Computed properties of Sr2Ag4ZnGe3 (P-4m2)

This crystal was derived from Sr2Pd4ZnSi3 (P-4m2) by replacing Si by Ge, then replacing Pd by Ag.

How was it computed?
Structure relaxed by r2SCAN in our DFT code. Relaxed separately: PBEsol (our DFT code) and the machine-learned potential PET-OMAD-S.

Computing times, on virtual CPUs of a shared AMD EPYC server
Method | k-points | One run
r2SCAN (our DFT code) | 7×7×3 | 89 s on 1 CPU
r2SCAN (VASP) | 7×7×3 | not given
PBEsol (our DFT code) | 7×7×3 | 45 s on 1 CPU
revTPSS (VASP) | 7×7×3 | not given
HSE06 (our DFT code) | 7×7×3 | 2.2 min on 6 CPUs
HSE03 (our DFT code) | 7×7×3 | 1.7 min on 6 CPUs
PET-OMAD-S | n/a | under 1 s on 1 CPU
One run is the wall time to compute the 10-atom cell from scratch, at fixed geometry with those k-points, plus any analysis of its bands, orbitals and charges, which differs between methods.

The density of states is a broadened average over interpolated bands, and can be 20% or more from the value at the Fermi level itself.

Where are the atoms?
The crystal is tetragonal (P-4m2). Its primitive cell in JSON:
{"lattice_angstrom": [[4.454, 0.0, 0.0], [0.0, 4.454, 0.0], [0.0, 0.0, 10.8848]], "species": ["Ge", "Ge", "Ge", "Zn", "Sr", "Sr", "Ag", "Ag", "Ag", "Ag"], "fractional": [[0.0, 0.0, 0.5], [0.0, 0.5, 0.865], [0.5, 0.0, 0.135], [0.5, 0.5, 0.5], [0.0, 0.5, 0.246], [0.5, 0.0, 0.754], [0.0, 0.0, 0.0], [0.5, 0.5, 0.0], [0.0, 0.5, 0.6287], [0.5, 0.0, 0.3713]]}

What is known of its stability?
At 0 K, PET-OMAD-S finds no imaginary vibration in a supercell of 40 atoms.

What does the calculation predict?
Property | Method and value
Formation energy (eV/atom) | r2SCAN gives −0.280, PBEsol gives −0.307, PET-OMAD-S gives −0.311
Volume per atom (Å³) | r2SCAN gives 21.59, PBEsol gives 20.95, PET-OMAD-S gives 20.89
Bulk modulus (GPa) | PET-OMAD-S gives 66
Density of states within 0.4 eV of E_F (states/eV per atom) | r2SCAN gives 0.42, PBEsol gives 0.44

It has no band gap in r2SCAN. It has none in HSE06 or HSE03 either.